Relaxed structures: Ca2Ir3Si

In Ca2Ir3Si, one Si atom in 4 was replaced by Ni or As. All runs used one cell of 24 atoms, in which the atoms and the lattice relaxed.

Ca2Ir3Si (R-3m), relaxed in LDA (our DFT code):
{"group": "R-3m", "cell": {"a": 5.42, "c": 11.672}, "sites": [["Ca", "6c", 0, 0, 0.3755], ["Ir", "9d", 0, 0.5, 0.5], ["Si", "3a", 0, 0, 0]]}

Ca2Ir3Si (R-3m), relaxed in r2SCAN+SOC (our DFT code):
{"group": "R-3m", "cell": {"a": 5.473, "c": 11.945}, "sites": [["Ca", "6c", 0, 0, 0.3754], ["Ir", "9d", 0, 0.5, 0.5], ["Si", "3a", 0, 0, 0]]}

Ca2Ir3Si (R-3m), relaxed in HSE03+SOC (our DFT code):
{"group": "R-3m", "cell": {"a": 5.484, "c": 11.871}, "sites": [["Ca", "6c", 0, 0, 0.3751], ["Ir", "9d", 0, 0.5, 0.5], ["Si", "3a", 0, 0, 0]]}

Ca2Ir3Si (R-3m), relaxed in HSE06 (our DFT code):
{"group": "R-3m", "cell": {"a": 5.504, "c": 11.739}, "sites": [["Ca", "6c", 0, 0, 0.3747], ["Ir", "9d", 0, 0.5, 0.5], ["Si", "3a", 0, 0, 0]]}

Ni substituting for Si in Ca2Ir3Si (R-3m), 1 in 4, relaxed in r2SCAN (our DFT code):
{"group": "R-3m", "cell": {"a": 10.917, "c": 11.959}, "sites": [["Ca", "6c", 0, 0, 0.3791], ["Ca", "18h", 0.0061, 0.5031, 0.6261], ["Ir", "18g", 0, 0.2499, 0.5], ["Ir", "18h", 0.0817, 0.1634, 0.1745], ["Ni", "3a", 0, 0, 0], ["Si", "9e", 0, 0.5, 0]]}

Ni substituting for Si in Ca2Ir3Si (R-3m), 1 in 4, relaxed in PBEsol (VASP):
{"group": "R-3m", "cell": {"a": 10.849, "c": 11.943}, "sites": [["Ca", "6c", 0, 0, 0.3792], ["Ca", "18h", 0.0063, 0.5032, 0.6257], ["Ir", "18g", 0, 0.2499, 0.5], ["Ir", "18h", 0.0817, 0.1635, 0.1741], ["Ni", "3a", 0, 0, 0], ["Si", "9e", 0, 0.5, 0]]}

Ni substituting for Si in Ca2Ir3Si (R-3m), 1 in 4, relaxed in LDA (our DFT code):
{"group": "R-3m", "cell": {"a": 10.766, "c": 11.784}, "sites": [["Ca", "6c", 0, 0, 0.3795], ["Ca", "18h", 0.0066, 0.5033, 0.6256], ["Ir", "18g", 0, 0.2499, 0.5], ["Ir", "18h", 0.0817, 0.1634, 0.1741], ["Ni", "3a", 0, 0, 0], ["Si", "9e", 0, 0.5, 0]]}

Ni substituting for Si in Ca2Ir3Si (R-3m), 1 in 4, relaxed in r2SCAN+SOC (our DFT code):
{"group": "R-3m", "cell": {"a": 10.874, "c": 12.074}, "sites": [["Ca", "6c", 0, 0, 0.3786], ["Ca", "18h", 0.0061, 0.503, 0.6255], ["Ir", "18g", 0, 0.2497, 0.5], ["Ir", "18h", 0.0819, 0.1637, 0.1737], ["Ni", "3a", 0, 0, 0], ["Si", "9e", 0, 0.5, 0]]}

Ni substituting for Si in Ca2Ir3Si (R-3m), 1 in 4, relaxed in HSE03+SOC (our DFT code):
{"group": "R-3m", "cell": {"a": 10.882, "c": 12.045}, "sites": [["Ca", "6c", 0, 0, 0.3792], ["Ca", "18h", 0.0072, 0.5036, 0.6258], ["Ir", "18g", 0, 0.249, 0.5], ["Ir", "18h", 0.0817, 0.1634, 0.1759], ["Ni", "3a", 0, 0, 0], ["Si", "9e", 0, 0.5, 0]]}

Ni substituting for Si in Ca2Ir3Si (R-3m), 1 in 4, relaxed in HSE06 (our DFT code):
{"group": "R-3m", "cell": {"a": 10.923, "c": 11.899}, "sites": [["Ca", "6c", 0, 0, 0.3798], ["Ca", "18h", 0.007, 0.5035, 0.6265], ["Ir", "18g", 0, 0.2496, 0.5], ["Ir", "18h", 0.0817, 0.1633, 0.1767], ["Ni", "3a", 0, 0, 0], ["Si", "9e", 0, 0.5, 0]]}

As substituting for Si in Ca2Ir3Si (R-3m), 1 in 4, relaxed in r2SCAN (our DFT code):
{"group": "R-3m", "cell": {"a": 10.984, "c": 11.943}, "sites": [["As", "3a", 0, 0, 0], ["Ca", "6c", 0, 0, 0.3775], ["Ca", "18h", 0.0009, 0.5004, 0.6255], ["Ir", "18g", 0, 0.2501, 0.5], ["Ir", "18h", 0.0842, 0.1683, 0.1733], ["Si", "9e", 0, 0.5, 0]]}

As substituting for Si in Ca2Ir3Si (R-3m), 1 in 4, relaxed in PBEsol (VASP):
{"group": "R-3m", "cell": {"a": 10.917, "c": 11.925}, "sites": [["As", "3a", 0, 0, 0], ["Ca", "6c", 0, 0, 0.3775], ["Ca", "18h", 0.0007, 0.5003, 0.6251], ["Ir", "18g", 0, 0.2501, 0.5], ["Ir", "18h", 0.0841, 0.1682, 0.1725], ["Si", "9e", 0, 0.5, 0]]}

As substituting for Si in Ca2Ir3Si (R-3m), 1 in 4, relaxed in LDA (our DFT code):
{"group": "R-3m", "cell": {"a": 10.835, "c": 11.77}, "sites": [["As", "3a", 0, 0, 0], ["Ca", "6c", 0, 0, 0.3777], ["Ca", "18h", 0.0008, 0.5004, 0.6251], ["Ir", "18g", 0, 0.25, 0.5], ["Ir", "18h", 0.084, 0.168, 0.1726], ["Si", "9e", 0, 0.5, 0]]}

As substituting for Si in Ca2Ir3Si (R-3m), 1 in 4, relaxed in r2SCAN+SOC (our DFT code):
{"group": "R-3m", "cell": {"a": 10.941, "c": 12.054}, "sites": [["As", "3a", 0, 0, 0], ["Ca", "6c", 0, 0, 0.3782], ["Ca", "18h", 0.0017, 0.5008, 0.6252], ["Ir", "18g", 0, 0.2499, 0.5], ["Ir", "18h", 0.084, 0.168, 0.1742], ["Si", "9e", 0, 0.5, 0]]}

As substituting for Si in Ca2Ir3Si (R-3m), 1 in 4, relaxed in HSE03+SOC (our DFT code):
{"group": "R-3m", "cell": {"a": 10.96, "c": 11.98}, "sites": [["As", "3a", 0, 0, 0], ["Ca", "6c", 0, 0, 0.3775], ["Ca", "18h", 0.0012, 0.5006, 0.6254], ["Ir", "18g", 0, 0.2499, 0.5], ["Ir", "18h", 0.0841, 0.1682, 0.1734], ["Si", "9e", 0, 0.5, 0]]}

As substituting for Si in Ca2Ir3Si (R-3m), 1 in 4, relaxed in HSE06 (our DFT code):
{"group": "R-3m", "cell": {"a": 11.007, "c": 11.829}, "sites": [["As", "3a", 0, 0, 0], ["Ca", "6c", 0, 0, 0.3767], ["Ca", "18h", 0.0002, 0.5001, 0.6257], ["Ir", "18g", 0, 0.25, 0.5], ["Ir", "18h", 0.0843, 0.1686, 0.1721], ["Si", "9e", 0, 0.5, 0]]}
